Relaxed structures: TiFe2Sn

The amount of Nb in TiFe2Sn was varied, by putting it in place of one Ti atom in cells of 32 and 16 atoms. In each cell the atoms and the lattice relaxed.

Nb substituting for Ti in TiFe2Sn (Fm-3m), 12.5% Nb, relaxed in PBEsol (VASP):
{"group": "Fm-3m", "cell": {"a": 11.945}, "sites": [["Fe", "32f", 0.125, 0.125, 0.125], ["Fe", "32f", 0.1252, 0.1252, 0.3748], ["Nb", "4a", 0, 0, 0], ["Sn", "8c", 0.25, 0.25, 0.25], ["Sn", "24e", 0, 0, 0.2516], ["Ti", "4b", 0, 0, 0.5], ["Ti", "24d", 0, 0.25, 0.25]]}

Nb substituting for Ti in TiFe2Sn (Fm-3m), 25% Nb, spin-polarized, relaxed in PBEsol (VASP):
{"group": "Pm-3m", "cell": {"a": 5.986}, "sites": [["Fe", "8g", 0.2504, 0.2504, 0.2504], ["Nb", "1a", 0, 0, 0], ["Sn", "1b", 0.5, 0.5, 0.5], ["Sn", "3d", 0, 0, 0.5], ["Ti", "3c", 0, 0.5, 0.5]]}
